Relaxed structures from a DFT study of Y on In's site in InSb (F-43m)

They can include metastable forms and reference structures, such as a clean host or a free molecule. Learned potentials proposed many of the starting structures, and made any amorphous part.

A periodic cell (In26Sb27Y), relaxed in r2SCAN+rVV10:
54
Lattice="9.7811 0 -9.7811 0 9.7811 -9.7811 9.7811 9.7811 0" pbc="T T T"
Sb 11.408 11.442 -17.943
Sb 14.649 14.653 -17.926
Sb 17.798 17.821 -17.788
In 13.041 9.828 -16.302
In 9.785 6.494 -16.249
Sb 11.42 8.168 -14.675
Sb 8.158 11.426 -14.663
Sb 14.666 11.439 -14.677
Sb 11.42 14.653 -14.697
Sb 14.67 17.937 -14.672
Sb 17.926 14.659 -14.649
In 9.786 3.278 -13.044
In 6.522 6.532 -13.037
In 13.05 6.539 -13.042
In 9.78 9.78 -13.04
In 16.293 9.828 -13.049
In 13.034 13.049 -13.032
Sb 11.557 17.82 -11.537
Sb 11.42 4.904 -11.417
Sb 8.153 8.152 -11.407
Sb 14.682 8.166 -11.415
Sb 4.904 11.426 -11.407
Sb 11.408 11.41 -11.41
Sb 17.907 11.477 -11.428
Sb 8.163 14.688 -11.401
Sb 14.689 14.659 -11.416
In 6.512 3.28 -9.771
In 13.042 3.269 -9.782
In 3.312 6.492 -9.77
In 9.78 6.516 -9.78
In 16.26 6.492 -9.776
In 6.523 9.782 -9.779
In 13.042 9.78 -9.78
In 9.784 13.041 -9.778
Y 9.751 19.379 -9.809
Sb 11.408 8.151 -8.155
Sb 8.155 11.411 -8.15
Sb 14.659 11.423 -8.153
Sb 11.404 14.685 -8.154
Sb 8.145 4.902 -8.141
Sb 4.889 8.168 -8.14
In 6.484 0.039 -6.481
In 3.253 3.278 -6.521
In 9.786 3.267 -6.525
In 6.522 6.538 -6.51
In 13.042 6.53 -6.523
In 9.784 9.779 -6.518
In 6.531 13.05 -6.526
Sb 4.891 4.896 -4.889
Sb 8.149 8.166 -4.877
Sb 11.406 11.421 -4.896
In 3.3 0.036 -3.293
In 6.533 3.282 -3.252
In 9.793 6.492 -3.303

A periodic cell (In26Sb27Y), relaxed in r2SCAN+rVV10 with forces of up to 0.14 eV/Å left:
54
Lattice="9.7811 0 -9.7811 0 9.7811 -9.7811 9.7811 9.7811 0" pbc="T T T"
In 16.273 16.275 -19.511
Sb 11.251 11.293 -18.121
Sb 14.61 14.611 -17.963
Sb 17.835 17.792 -17.711
In 12.958 9.817 -16.404
In 6.503 9.81 -16.232
Sb 14.608 11.414 -14.759
Sb 11.397 14.606 -14.764
Sb 11.441 8.163 -14.665
Sb 17.916 14.635 -14.672
Sb 14.669 17.911 -14.69
Sb 8.17 11.434 -14.649
In 16.275 9.873 -13.094
In 13.026 13.037 -13.077
In 9.845 16.269 -13.108
In 9.79 9.774 -13.041
In 6.566 13.098 -13.014
In 16.309 16.296 -13.049
Sb 17.89 11.542 -11.479
Sb 11.636 17.797 -11.547
Sb 11.442 4.917 -11.428
Sb 8.154 8.141 -11.422
Sb 14.73 8.19 -11.4
Sb 4.928 11.435 -11.414
Sb 11.425 11.41 -11.418
Sb 14.684 14.632 -11.447
Sb 8.2 14.722 -11.385
In 6.508 3.3 -9.771
In 3.352 6.456 -9.763
In 9.794 6.522 -9.793
In 6.533 9.775 -9.791
In 13.062 9.791 -9.779
In 9.804 13.04 -9.781
Sb 8.154 4.914 -8.151
Sb 11.418 8.158 -8.164
Sb 8.162 11.411 -8.163
Sb 4.904 8.161 -8.149
Sb 14.697 11.411 -8.146
Sb 11.44 14.659 -8.146
In 9.78 3.189 -6.611
In 6.513 13.039 -6.554
In 3.3 3.266 -6.51
In 13.037 6.508 -6.545
In 6.549 6.556 -6.501
In 9.8 9.792 -6.526
In 0.055 6.447 -6.433
Sb 4.92 4.91 -4.883
Sb 8.176 8.185 -4.866
Sb 11.432 11.42 -4.897
In 3.341 0.041 -3.308
In 0.037 3.306 -3.291
In 3.316 6.56 -3.246
Y 9.562 9.433 -0.238
In 3.199 3.196 -0.016

A periodic cell (In63Sb64Y), relaxed in r2SCAN+rVV10:
128
Lattice="-13.0415 0 13.0415 0 13.0415 13.0415 -13.0415 13.0415 0" pbc="T T T"
In -3.283 3.28 0.002
In -6.51 6.509 0.012
In -3.304 0.004 3.304
In -6.524 3.264 3.264
In 0 3.273 3.273
In -9.784 6.531 3.26
In -3.263 6.527 3.266
Sb -4.892 4.894 4.894
Sb -8.149 8.155 4.892
Sb -11.411 11.414 4.885
Sb -14.673 14.672 4.896
In -6.52 0.01 6.522
In -9.781 3.265 6.522
In -3.259 3.266 6.524
In -13.032 6.509 6.534
In -6.519 6.528 6.524
In -0.009 6.504 6.506
In -16.303 9.781 6.529
In -9.78 9.789 6.517
In -3.257 9.787 6.53
In -13.042 13.037 6.522
In -6.524 13.034 6.518
In -9.784 16.298 6.522
Sb -11.407 8.155 8.149
Sb -8.147 4.894 8.15
Sb -4.887 8.154 8.156
Sb -14.67 11.41 8.155
Sb -8.151 11.411 8.154
Sb -17.929 14.675 8.152
Sb -11.414 14.67 8.151
Sb -14.673 17.933 8.158
In -9.738 0.003 9.74
In -13.043 3.28 9.762
In -6.516 3.265 9.781
In -16.3 6.522 9.786
In -9.776 6.528 9.778
In -19.555 9.78 9.783
In -13.04 9.778 9.783
In -6.514 9.789 9.784
In -16.301 13.043 9.782
In -9.781 13.043 9.783
In -13.04 16.301 9.784
In -6.526 16.299 9.783
In -16.295 19.572 9.788
In -9.781 19.553 9.782
Sb -11.406 4.894 11.405
Sb -14.668 8.148 11.415
Sb -8.147 8.156 11.408
Sb -17.927 11.41 11.413
Sb -11.41 11.411 11.412
Sb -4.881 11.414 11.413
Sb -21.185 14.672 11.409
Sb -14.669 14.67 11.413
Sb -8.149 14.667 11.417
Sb -17.925 17.933 11.409
Sb -11.41 17.929 11.416
Sb -14.665 21.2 11.416
In -9.766 3.273 13.039
In -13.042 6.513 13.042
In -6.535 6.505 13.032
In -16.3 9.778 13.044
In -9.783 9.778 13.041
In -19.56 13.037 13.042
In -13.04 13.04 13.044
In -6.519 13.036 13.044
In -16.3 16.301 13.043
In -9.779 16.3 13.044
In -13.04 19.563 13.044
Y -13.054 25.989 13.03
In -16.346 22.779 13.055
Sb -14.678 4.893 14.677
Sb -11.414 8.148 14.668
Sb -17.933 8.155 14.677
Sb -21.196 11.414 14.673
Sb -14.671 11.41 14.673
Sb -8.154 11.409 14.671
Sb -24.413 14.72 14.709
Sb -17.929 14.668 14.671
Sb -11.41 14.671 14.673
Sb -4.896 14.673 14.676
Sb -21.189 17.93 14.673
Sb -14.667 17.929 14.672
Sb -8.155 17.934 14.678
Sb -17.964 21.157 14.681
Sb -11.414 21.2 14.672
Sb -14.782 24.35 14.785
In -9.783 6.519 16.297
In -19.564 9.789 16.304
In -13.04 9.779 16.302
In -6.527 9.779 16.302
In -16.3 13.042 16.304
In -9.78 13.042 16.304
In -22.81 13.057 16.314
In -19.559 16.298 16.299
In -13.039 16.3 16.305
In -16.302 19.553 16.302
In -13.053 22.78 16.351
Sb -14.674 8.156 17.936
Sb -17.927 11.41 17.934
Sb -11.41 11.409 17.931
Sb -21.182 14.674 17.941
Sb -14.666 14.667 17.935
Sb -8.153 14.675 17.934
Sb -24.449 17.932 17.932
Sb -17.934 17.927 17.932
Sb -11.406 17.934 17.929
Sb -21.193 21.184 17.928
Sb -14.683 21.159 17.965
Sb -17.955 24.442 17.955
In -9.779 9.778 19.556
In -13.039 13.035 19.565
In -16.3 16.299 19.558
In -19.563 19.559 19.562
Sb -14.668 11.413 21.203
Sb -17.948 14.677 21.176
Sb -11.409 14.673 21.19
Sb -21.193 17.926 21.189
Sb -14.678 17.938 21.186
Sb -24.442 21.156 21.159
Sb -17.931 21.186 21.195
Sb -21.17 24.442 21.171
In -16.322 13.06 22.803
In -26.066 22.779 22.779
Sb -24.339 24.35 24.347
Sb -14.725 14.734 24.402
Sb -17.941 17.937 24.449
Sb -21.161 21.16 24.444
In -22.775 22.779 26.077

A periodic cell (In26Sb27Y), relaxed in HSE06:
54
Lattice="9.7811 0 -9.7811 0 9.7811 -9.7811 9.7811 9.7811 0" pbc="T T T"
Sb 11.408 11.442 -17.943
Sb 14.649 14.653 -17.926
Sb 17.798 17.821 -17.788
In 13.041 9.828 -16.302
In 9.785 6.494 -16.249
Sb 11.42 8.168 -14.675
Sb 8.158 11.426 -14.663
Sb 14.666 11.439 -14.677
Sb 11.42 14.653 -14.697
Sb 14.67 17.937 -14.672
Sb 17.926 14.659 -14.649
In 9.786 3.278 -13.044
In 6.522 6.532 -13.037
In 13.05 6.539 -13.042
In 9.78 9.78 -13.04
In 16.293 9.828 -13.049
In 13.034 13.049 -13.032
Sb 11.557 17.82 -11.537
Sb 11.42 4.904 -11.417
Sb 8.153 8.152 -11.407
Sb 14.682 8.166 -11.415
Sb 4.904 11.426 -11.407
Sb 11.408 11.41 -11.41
Sb 17.907 11.477 -11.428
Sb 8.163 14.688 -11.401
Sb 14.689 14.659 -11.416
In 6.512 3.28 -9.771
In 13.042 3.269 -9.782
In 3.312 6.492 -9.77
In 9.78 6.516 -9.78
In 16.26 6.492 -9.776
In 6.523 9.782 -9.779
In 13.042 9.78 -9.78
In 9.784 13.041 -9.778
Y 9.751 19.379 -9.809
Sb 11.408 8.151 -8.155
Sb 8.155 11.411 -8.15
Sb 14.659 11.423 -8.153
Sb 11.404 14.685 -8.154
Sb 8.145 4.902 -8.141
Sb 4.889 8.168 -8.14
In 6.484 0.039 -6.481
In 3.253 3.278 -6.521
In 9.786 3.267 -6.525
In 6.522 6.538 -6.51
In 13.042 6.53 -6.523
In 9.784 9.779 -6.518
In 6.531 13.05 -6.526
Sb 4.891 4.896 -4.889
Sb 8.149 8.166 -4.877
Sb 11.406 11.421 -4.896
In 3.3 0.036 -3.293
In 6.533 3.282 -3.252
In 9.793 6.492 -3.303

A periodic cell (In26Sb27Y), relaxed in DD-RSH-CAM:
54
Lattice="9.7811 0 -9.7811 0 9.7811 -9.7811 9.7811 9.7811 0" pbc="T T T"
Sb 11.392 11.426 -17.957
Sb 14.648 14.651 -17.934
Sb 17.817 17.835 -17.807
In 9.785 6.498 -16.255
In 13.033 9.83 -16.311
Sb 11.42 8.169 -14.678
Sb 8.157 11.427 -14.665
Sb 14.666 11.43 -14.677
Sb 11.411 14.652 -14.697
Sb 17.932 14.658 -14.65
Sb 14.671 17.942 -14.671
In 9.786 3.27 -13.036
In 6.521 6.529 -13.037
In 13.048 6.54 -13.041
In 9.781 9.782 -13.042
In 16.3 9.829 -13.043
In 13.036 13.048 -13.035
Sb 11.538 17.835 -11.52
Sb 11.419 4.901 -11.415
Sb 8.153 8.154 -11.408
Sb 14.684 8.168 -11.415
Sb 4.901 11.427 -11.407
Sb 11.41 11.412 -11.41
Sb 17.923 11.461 -11.414
Sb 8.162 14.69 -11.402
Sb 14.689 14.657 -11.409
In 6.521 3.272 -9.771
In 13.032 3.259 -9.781
In 3.306 6.497 -9.771
In 9.781 6.516 -9.78
In 16.263 6.496 -9.775
In 6.52 9.783 -9.779
In 13.044 9.781 -9.779
In 9.784 13.043 -9.778
Y 9.753 19.385 -9.808
Sb 11.408 8.153 -8.153
Sb 14.662 11.424 -8.152
Sb 11.406 14.687 -8.153
Sb 8.147 4.901 -8.141
Sb 4.886 8.169 -8.139
Sb 8.153 11.412 -8.15
In 6.492 0.036 -6.488
In 3.255 3.278 -6.52
In 9.787 3.257 -6.534
In 6.523 6.54 -6.511
In 13.042 6.528 -6.522
In 9.784 9.781 -6.516
In 6.528 13.049 -6.524
Sb 4.892 4.901 -4.888
Sb 8.149 8.168 -4.875
Sb 11.407 11.423 -4.893
In 3.293 0.034 -3.285
In 6.532 3.282 -3.253
In 9.793 6.496 -3.299
